Relaxed structures: RuNbO4

Shear strain was applied to RuNbO4 between [001] and [010]. The strain is the decrease of the right angle between them, in hundredths of a radian. Indices refer to the conventional cell of the ordered crystal (Cmmm). On the tetragonal axes of the simpler crystal in which Nb and Ru aren't told apart, [001] is of the type <001> and [010] is of the type <110>. Only the atoms relaxed in the strained cells.

RuNbO4 (Cmmm), +0.75% shear strain between [001] and [010], spin-polarized, relaxed in PBE (VASP):
{"group": "C2/m", "cell": {"a": 6.737, "b": 6.699, "c": 3.046, "beta": 90.43}, "sites": [["Nb", "2a", 0, 0, 0], ["O", "4g", 0, 0.2994, 0], ["O", "4i", 0.1962, 0, 0.5031], ["Ru", "2d", 0, 0.5, 0.5]]}

RuNbO4 (Cmmm), +1.5% shear strain between [001] and [010], spin-polarized, relaxed in PBE (VASP):
{"group": "C2/m", "cell": {"a": 6.737, "b": 6.699, "c": 3.046, "beta": 90.86}, "sites": [["Nb", "2a", 0, 0, 0], ["O", "4g", 0, 0.2994, 0], ["O", "4i", 0.1962, 0, 0.5062], ["Ru", "2d", 0, 0.5, 0.5]]}

RuNbO4 (Cmmm), +2.25% shear strain between [001] and [010], spin-polarized, relaxed in PBE (VASP):
{"group": "C2/m", "cell": {"a": 6.737, "b": 6.699, "c": 3.046, "beta": 91.29}, "sites": [["Nb", "2a", 0, 0, 0], ["O", "4g", 0, 0.2994, 0], ["O", "4i", 0.1962, 0, 0.5092], ["Ru", "2d", 0, 0.5, 0.5]]}
